Crystal record: YGaCl6 (Fm-3m)

This crystal was modelled from YGaF6 (Fm-3m) by replacing F by Cl.

How was it computed?
VASP relaxed the cell in HSE06, with PBE PAW potentials (Cl, Ga_d, Y_sv), a 520 eV cutoff, Gaussian smearing of 0.02 eV, 25% exact exchange screened at 0.2 1/Å, and energies, forces and stresses corrected to twice the k-points along each axis by r2SCAN's change. A copy was also relaxed with r2SCAN (VASP) and the machine-learned potential SevenNet-0.

Computing times, on virtual CPUs of a shared Intel Xeon server
Method | k-points | One run
HSE06 (VASP) | 2×2×2 | 6.3 min on 1 CPU
r2SCAN (VASP) | 4×4×4 | 4.4 min on 1 CPU
LAK (VASP) | 4×4×4 | 2.8 min on 4 CPUs
revPBE0 (VASP) | 2×2×2 | 80 s on 6 CPUs
HSE06+BSE (VASP) | 4×4×4 | 9.3 min on 16 CPUs
SevenNet-0 | n/a | under 1 s on 1 CPU
One run is the wall time to compute the 8-atom cell from scratch, at fixed geometry with those k-points, plus any analysis of its bands, orbitals and charges, which differs between methods. Semilocal runs correct the energies, forces and stresses of HSE06 (VASP) and revPBE0 (VASP) for a coarse k-mesh, and a single run's time leaves them out. The time of a method with +BSE in its name includes its semilocal bands and screening, but not the run whose gap it borrows.

A machine-learned potential finds that this structure, once disturbed, distorts and gains at least 69 meV per atom. The HSE06 k-mesh is coarse, which can put its gap about 0.05 eV off.

What does the calculation predict?
Property | Method and value
Band gap (eV) | HSE06 gives 3.71, r2SCAN gives 2.84
Formation energy (eV/atom) | HSE06 gives −1.656, r2SCAN gives −1.776, SevenNet-0 gives −1.653
Volume per atom (Å³) | HSE06 gives 30.99, r2SCAN gives 30.96, SevenNet-0 gives 32.25
Bulk modulus (GPa) | HSE06 gives 44, r2SCAN gives 45, SevenNet-0 gives 36
Harmonic-mean electron mass (m_e) | r2SCAN gives 0.463
Shear modulus (GPa) | HSE06 gives 21, r2SCAN gives 21, SevenNet-0 gives 18

In HSE06 the gap is nearly direct; the valence edge is mainly Cl p; the conduction edge is mainly Ga s and Y d. Excitons were added by the Bethe-Salpeter equation (HSE06+BSE, in VASP), on r2SCAN bands moved rigidly to the gap of HSE06. In tests, such excitons' binding energies lay 10 to 90% above those of published calculations. The ions are held still. In a polar crystal their screening weakens the real binding, at times severalfold if it is well under 1 eV. The equation's k-mesh and limited bands can put its refractive index 5% off, or 10% near the absorption edge. HSE06's gap is often 1 to 3 eV too narrow in a wide-gap crystal, and about 1 eV in a thin film, which puts the excitons too low by as much, and an index up to 15% too high. In HSE06+BSE, the lowest direct exciton's binding energy is 0.99 eV and the mean refractive index at 589 nm is 1.94. The binding energy counts from the smallest direct gap, and that exciton is dark or weak.

What is known of its stability?
At 0 K, PBEsol in the program VASP finds it unstable, with imaginary vibration at the zone centre (down to 57i cm⁻¹).

Where are the atoms?
{"space_group": "Fm-3m (No. 225)", "abc_angstrom": [9.973, 9.973, 9.973], "angles": [90, 90, 90], "sites": [["Cl", "24e", 0, 0, 0.263], ["Ga", "4b", 0, 0, 0.5], ["Y", "4a", 0, 0, 0]]}

Y has 6 Cl at 2.62 Å; Ga has 6 Cl at 2.36 Å.